Crystal record: Sc2RuFeO6 (C2/m)

This crystal was derived from Bi2RuFeO6 (C2/m; itself made from BiFeO3 by substitution) by replacing Bi by Sc.

We optimised the atoms and lattice with plane-wave r2SCAN in VASP, keeping the symmetry. For comparison we relaxed it with PBEsol (VASP) and the machine-learned potential SevenNet-l3i5.

Computing times, on virtual CPUs of a shared Intel Xeon server
Method | k-points | One run
r2SCAN (VASP) | 8×8×4 | not given
r2SCAN (GPAW) | 8×8×4 | 11 min on 8 CPUs
PBEsol (VASP) | 8×8×4 | not given
SCAN (VASP) | 8×8×4 | not given
HSE06 (VASP) | 5×5×2 | not given
SevenNet-l3i5 | n/a | under 1 s on 1 CPU
One run is the wall time to compute the 10-atom cell from scratch, at fixed geometry with those k-points, plus any analysis of its bands, orbitals and charges, which differs between methods.

A machine-learned potential finds that this structure, once disturbed, distorts and gains at least 459 meV per atom. r2SCAN tends to overstate a metal's moments. The density of states is a broadened average over interpolated bands, and can be 20% or more from the value at the Fermi level itself. The spins were started parallel, and another order may lie lower.

Method | Formation energy (eV/atom) | Spin moment per atom (μB) | Volume per atom (Å³) | Density of states at E_F (states/eV per atom)
r2SCAN | −2.047 | 0.58 | 11.93 | 0.26
PBEsol | n/a | 0.34 | n/a | 0.62
SevenNet-l3i5 | n/a | n/a | 12.21 | n/a

It has no band gap in r2SCAN, and the states at the Fermi level are mainly Ru d and Fe d.

At 0 K, SevenNet-l3i5 finds it unstable, with imaginary vibration at the zone centre (down to 249i cm⁻¹).

The crystal is monoclinic (C2/m). Its primitive cell in POSCAR format:
Sc2RuFeO6
1.0
3.0318 -2.5534 0.051
3.0318 2.5534 0.051
0.072 0 7.7046
O Fe Ru Sc
6 1 1 2
Direct
0 0.5 0.5
0.5074 0.5074 0.7469
0.5 0 0.5
0 0.5 0
0.4926 0.4926 0.2531
0.5 0 0
0.5 0.5 0.5
0.5 0.5 0
0.8343 0.8343 0.725
0.1657 0.1657 0.275